Relaxed structures: FeIr4Zn

The outermost plane of Fe on both faces of a (110) film of FeIr4Zn was replaced by Mn, Co or Os. The film has 24 atoms in its cell. They relaxed, at the in-plane lattice that an earlier step gave it.

A (110) film of FeIr4Zn, about 8 Å thick, spin-polarized, not the ground state, relaxed in PBEsol:
24
Lattice="11.117 0 0 0 3.811 0 0 0 18.7121" pbc="T T F"
Zn 5.559 0 6.311
Ir 1.73 0 6.62
Ir 9.387 0 6.62
Fe 0 1.905 6.633
Ir 3.746 1.905 6.562
Ir 7.371 1.905 6.562
Ir 3.653 0 8.359
Ir 7.464 0 8.359
Ir 1.805 1.905 8.399
Zn 5.559 1.905 8.425
Ir 9.312 1.905 8.399
Fe 0 0 8.478
Fe 0 1.905 10.234
Ir 1.805 0 10.313
Zn 5.559 0 10.287
Ir 9.312 0 10.313
Ir 3.653 1.905 10.353
Ir 7.464 1.905 10.353
Fe 0 0 12.079
Ir 3.746 0 12.15
Ir 7.371 0 12.15
Ir 1.73 1.905 12.093
Ir 9.387 1.905 12.093
Zn 5.559 1.905 12.401

A (110) film of FeIr4Zn, about 8 Å thick, spin-polarized, not the ground state, relaxed in r2SCAN (doubtful):
24
Lattice="11.117 0 0 0 3.811 0 0 0 18.7121" pbc="T T F"
Zn 5.559 0 6.24
Fe 0 1.905 6.472
Ir 3.788 1.905 6.545
Ir 7.329 1.905 6.545
Ir 1.743 0 6.595
Ir 9.374 0 6.595
Ir 3.68 0 8.35
Ir 7.437 0 8.35
Ir 1.856 1.905 8.383
Zn 5.559 1.905 8.429
Ir 9.261 1.905 8.383
Fe 0 0 8.464
Fe 0 1.905 10.248
Ir 1.856 0 10.329
Zn 5.559 0 10.283
Ir 9.261 0 10.329
Ir 3.68 1.905 10.362
Ir 7.437 1.905 10.362
Ir 1.743 1.905 12.117
Ir 9.374 1.905 12.117
Fe 0 0 12.24
Ir 3.788 0 12.167
Ir 7.329 0 12.167
Zn 5.559 1.905 12.472

A (110) film of FeIr4Zn, about 8 Å thick, with Mn for the outermost Fe, spin-polarized, relaxed in PBEsol:
24
Lattice="11.117 0 0 0 3.811 0 0 0 19.0906" pbc="T T F"
Zn 5.559 0 6.48
Mn 0 1.905 6.716
Ir 3.755 1.905 6.747
Ir 7.362 1.905 6.747
Ir 1.754 0 6.814
Ir 9.363 0 6.814
Ir 3.664 0 8.551
Ir 7.453 0 8.551
Ir 1.814 1.905 8.589
Zn 5.559 1.905 8.612
Ir 9.303 1.905 8.589
Fe 0 0 8.689
Fe 0 1.905 10.401
Ir 1.814 0 10.502
Zn 5.559 0 10.479
Ir 9.303 0 10.502
Ir 3.664 1.905 10.539
Ir 7.453 1.905 10.539
Ir 3.755 0 12.344
Ir 7.362 0 12.344
Ir 1.754 1.905 12.277
Ir 9.363 1.905 12.277
Mn 0 0 12.375
Zn 5.559 1.905 12.61

A (110) film of FeIr4Zn, about 8 Å thick, with Mn for the outermost Fe, spin-polarized, relaxed in r2SCAN (doubtful):
24
Lattice="11.117 0 0 0 3.811 0 0 0 19.0906" pbc="T T F"
Zn 5.559 0 6.406
Mn 0 1.905 6.512
Ir 3.813 1.905 6.735
Ir 7.304 1.905 6.735
Ir 1.794 0 6.775
Ir 9.323 0 6.775
Ir 3.682 0 8.544
Ir 7.435 0 8.544
Fe 0 0 8.621
Ir 1.862 1.905 8.574
Zn 5.559 1.905 8.63
Ir 9.255 1.905 8.574
Ir 1.862 0 10.516
Zn 5.559 0 10.461
Ir 9.255 0 10.516
Fe 0 1.905 10.469
Ir 3.682 1.905 10.547
Ir 7.435 1.905 10.547
Ir 1.794 1.905 12.315
Ir 9.323 1.905 12.315
Ir 3.813 0 12.356
Ir 7.304 0 12.356
Mn 0 0 12.579
Zn 5.559 1.905 12.684

A (110) film of FeIr4Zn, about 8 Å thick, with Co for the outermost Fe, spin-polarized, relaxed in PBEsol:
24
Lattice="11.117 0 0 0 3.811 0 0 0 19.0906" pbc="T T F"
Zn 5.559 0 6.481
Ir 1.717 0 6.806
Ir 9.4 0 6.806
Ir 3.751 1.905 6.759
Ir 7.366 1.905 6.759
Co 0 1.905 6.917
Ir 3.644 0 8.543
Ir 7.473 0 8.543
Fe 0 0 8.602
Ir 1.806 1.905 8.602
Zn 5.559 1.905 8.624
Ir 9.311 1.905 8.602
Ir 1.806 0 10.488
Zn 5.559 0 10.467
Ir 9.311 0 10.488
Fe 0 1.905 10.488
Ir 3.644 1.905 10.548
Ir 7.473 1.905 10.548
Co 0 0 12.173
Ir 3.751 0 12.331
Ir 7.366 0 12.331
Ir 1.717 1.905 12.285
Ir 9.4 1.905 12.285
Zn 5.559 1.905 12.61

A (110) film of FeIr4Zn, about 8 Å thick, with Co for the outermost Fe, spin-polarized, relaxed in r2SCAN (doubtful):
24
Lattice="11.117 0 0 0 3.811 0 0 0 19.0906" pbc="T T F"
Zn 5.559 0 6.387
Ir 3.815 1.905 6.745
Ir 7.302 1.905 6.745
Ir 1.768 0 6.773
Ir 9.349 0 6.773
Co 0 1.905 6.819
Ir 3.68 0 8.543
Ir 7.437 0 8.543
Fe 0 0 8.598
Ir 1.868 1.905 8.563
Zn 5.559 1.905 8.631
Ir 9.249 1.905 8.563
Ir 1.868 0 10.528
Zn 5.559 0 10.459
Ir 9.249 0 10.528
Fe 0 1.905 10.492
Ir 3.68 1.905 10.547
Ir 7.437 1.905 10.547
Co 0 0 12.271
Ir 3.815 0 12.345
Ir 7.302 0 12.345
Ir 1.768 1.905 12.318
Ir 9.349 1.905 12.318
Zn 5.559 1.905 12.704

A (110) film of FeIr4Zn, about 8 Å thick, with Os for the outermost Fe, spin-polarized, relaxed in PBEsol:
24
Lattice="11.117 0 0 0 3.811 0 0 0 19.0906" pbc="T T F"
Zn 5.559 0 6.368
Ir 3.798 1.905 6.736
Ir 7.319 1.905 6.736
Ir 1.798 0 6.78
Ir 9.319 0 6.78
Os 0 1.905 6.858
Fe 0 0 8.542
Ir 3.696 0 8.539
Ir 7.421 0 8.539
Ir 1.833 1.905 8.614
Zn 5.559 1.905 8.604
Ir 9.284 1.905 8.614
Ir 1.833 0 10.476
Zn 5.559 0 10.486
Ir 9.284 0 10.476
Fe 0 1.905 10.548
Ir 3.696 1.905 10.552
Ir 7.421 1.905 10.552
Os 0 0 12.232
Ir 1.798 1.905 12.311
Ir 9.319 1.905 12.311
Ir 3.798 0 12.354
Ir 7.319 0 12.354
Zn 5.559 1.905 12.723
